Crystal record: Ag4Al2Ga (Pm)

Ag4Al2Ga was derived from Ag4Al3 (R3m) by replacing 33.3% of the Al by Ga in an ordered pattern.

r2SCAN: meta-GGA DFT (our DFT code), gave the structure
HSE06: hybrid DFT (our DFT code), relaxed for itself
PBEsol: plane-wave DFT (our DFT code), relaxed for itself

Computing times, on virtual CPUs of a shared Intel Xeon server
Method | k-points | One run
r2SCAN (our DFT code) | 16×9×3 | 5.4 min on 4 CPUs
r2SCAN (VASP) | 16×9×3 | not given
PBEsol (our DFT code) | 16×9×3 | 4.8 min on 2 CPUs
HSE06 (our DFT code) | 15×9×3 | 3.6 min on 16 CPUs
One run is the wall time to compute the 14-atom cell from scratch, at fixed geometry with those k-points, plus any analysis of its bands, orbitals and charges, which differs between methods.

HSE06 tends to make a metal's bands too wide and its moments too large, so a GGA is often nearer to measurement. The density of states is a broadened average over interpolated bands, and can be 20% or more from the value at the Fermi level itself. The k-mesh alone changes the proportions of a cell here by 1.2%, so axial ratios and single lattice constants are uncertain by about that much. The k-mesh alone can make changes of about 3% in the density of states, so its trend here is hardly resolved.

The crystal is monoclinic (Pm). Its primitive cell in POSCAR format:
Ag4Al2Ga
1.0
2.9506 0 0
0 -5.0359 0.0035
0 1.6894 -15.7606
Al Ga Ag
4 2 8
Direct
0.5 0.9259 0.2772
0 0.422 0.2769
0.5 0.2098 0.1359
0 0.8555 0.559
0 0.7109 0.1387
0.5 0.3541 0.5586
0 0.9987 0.9995
0.5 0.4954 0.9981
0 0.1362 0.4151
0.5 0.6397 0.4167
0 0.2836 0.8484
0.5 0.7847 0.8499
0.5 0.068 0.6978
0 0.5727 0.6998

Method | Formation energy (eV/atom) | Volume per atom (Å³) | Density of states within 0.4 eV of E_F (states/eV per atom)
r2SCAN | −0.002 | 16.73 | 0.27
HSE06 | −0.022 | 17.10 | 0.25
PBEsol | −0.049 | 16.39 | 0.29

It has no band gap in r2SCAN. It has none in HSE06 either.

At 0 K, the machine-learned potential PET-MAD-S 1.6 finds no imaginary vibration in a supercell of 56 atoms.